Hexagonal Hf4AsGaN2 from first principles

This crystal was derived from Hf4AuGaN2 (P-6m2) by replacing Au by As.

r2SCAN: meta-GGA DFT (our DFT code), gave the structure
PBEsol: plane-wave DFT (our DFT code), relaxed for itself

Computing times, on virtual CPUs of a shared AMD EPYC server
Method | k-points | One run
r2SCAN (our DFT code) | 13×13×3 | 1.7 min on 1 CPU
PBEsol (our DFT code) | 13×13×3 | 65 s on 1 CPU
OFR2 (VASP) | 13×13×3 | not given
r2SCAN+SOC (our DFT code) | 13×13×3 | 1.8 min on 2 CPUs
HSE06 (our DFT code) | 11×11×3 | 40 s on 8 CPUs
HISS+SOC (our DFT code) | 11×11×3 | 8.1 min on 16 CPUs
One run is the wall time to compute the 8-atom cell from scratch, at fixed geometry with those k-points, plus any analysis of its bands, orbitals and charges, which differs between methods.

The resistivity is only the part that phonons cause in a perfect, ordered crystal, by the Boltzmann equation with harmonic phonons and no thermal expansion. In tests, half of 74 compounds measured 1.1 to 2 times r2SCAN's value, or 1.2 to 2.1 times PBEsol's, in part from their defects. A quarter measured more, carbides often several times as much, and a few about a third less than was computed. Spin-orbit coupling is left out, and can matter with Hf: in tests with Ta, W, Re, Ir and Pt, leaving it out put the resistivity 4 to 36% low. The mean over directions is the inverse of the mean conductivity, and is near a polycrystal's value.

data_Hf4AsGaN2
_symmetry_space_group_name_H-M 'P-6m2'
_symmetry_Int_Tables_number 187
_cell_length_a 3.31
_cell_length_b 3.31
_cell_length_c 12.943
_cell_angle_alpha 90
_cell_angle_beta 90
_cell_angle_gamma 120
loop_
_atom_site_label
_atom_site_fract_x
_atom_site_fract_y
_atom_site_fract_z
N1 0.3333 0.6667 0.2405
Ga1 0 0 0.5
Hf1 0.6667 0.3333 0.3334
Hf2 0 0 0.1445
As1 0.6667 0.3333 0

Formation energy (eV/atom): r2SCAN gives −1.288, PBEsol gives −1.290
Volume per atom (Å³): r2SCAN gives 15.35, PBEsol gives 15.05
Resistivity from phonons at 300 K (mean over directions), in μΩ cm: r2SCAN gives 47.0, PBEsol gives 40.3
Bulk modulus (GPa): PBEsol gives 177

It has no band gap in r2SCAN, and the states at the Fermi level are mainly Hf d. It has none in HSE06 or HISS+SOC either.

At 0 K, r2SCAN finds no imaginary vibration in a supercell of 400 atoms.